Relaxed structures: Pt3Sn

Biaxial strain was applied to Pt3Sn in the (110) plane. Positive strain is tensile. The atoms and the rest of the lattice relaxed, so that the only stress is the imposed one.

Pt3Sn (Pm-3m), relaxed in PW91 (VASP):
{"group": "Pm-3m", "cell": {"a": 4.071}, "sites": [["Pt", "3c", 0, 0.5, 0.5], ["Sn", "1a", 0, 0, 0]]}

Pt3Sn (Pm-3m), -0.75% biaxial strain in the (110) plane, relaxed in PBEsol (our DFT code):
{"group": "Cmmm", "cell": {"a": 5.623, "b": 5.717, "c": 3.976}, "sites": [["Pt", "2b", 0, 0.5, 0], ["Pt", "4f", 0.25, 0.25, 0.5], ["Sn", "2a", 0, 0, 0]]}

Pt3Sn (Pm-3m), -1.5% biaxial strain in the (110) plane, relaxed in PBEsol (our DFT code):
{"group": "Cmmm", "cell": {"a": 5.581, "b": 5.775, "c": 3.946}, "sites": [["Pt", "2b", 0, 0.5, 0], ["Pt", "4f", 0.25, 0.25, 0.5], ["Sn", "2a", 0, 0, 0]]}

Pt3Sn (Pm-3m), -2.25% biaxial strain in the (110) plane, relaxed in PBEsol (our DFT code):
{"group": "Cmmm", "cell": {"a": 5.538, "b": 5.84, "c": 3.916}, "sites": [["Pt", "2b", 0, 0.5, 0], ["Pt", "4f", 0.25, 0.25, 0.5], ["Sn", "2a", 0, 0, 0]]}

Pt3Sn (Pm-3m), -2.25% biaxial strain in the (110) plane, relaxed in PW91 (VASP):
{"group": "Cmmm", "cell": {"a": 5.627, "b": 5.939, "c": 3.979}, "sites": [["Pt", "2b", 0, 0.5, 0], ["Pt", "4f", 0.25, 0.25, 0.5], ["Sn", "2a", 0, 0, 0]]}

Pt3Sn (Pm-3m), -2.25% biaxial strain in the (110) plane, relaxed in r2SCAN (our DFT code):
{"group": "Cmmm", "cell": {"a": 5.565, "b": 5.869, "c": 3.935}, "sites": [["Pt", "2b", 0, 0.5, 0], ["Pt", "4f", 0.25, 0.25, 0.5], ["Sn", "2a", 0, 0, 0]]}

Pt3Sn (Pm-3m), -2.25% biaxial strain in the (110) plane, relaxed in PBE (CP2K):
{"group": "Cmmm", "cell": {"a": 5.635, "b": 5.941, "c": 3.984}, "sites": [["Pt", "2b", 0, 0.5, 0], ["Pt", "4f", 0.25, 0.25, 0.5], ["Sn", "2a", 0, 0, 0]]}

Pt3Sn (Pm-3m), -2.25% biaxial strain in the (110) plane, other dimensions held, relaxed in PBEsol (our DFT code):
{"group": "Cmmm", "cell": {"a": 5.538, "b": 5.666, "c": 3.916}, "sites": [["Pt", "2b", 0, 0.5, 0], ["Pt", "4f", 0.25, 0.25, 0.5], ["Sn", "2a", 0, 0, 0]]}
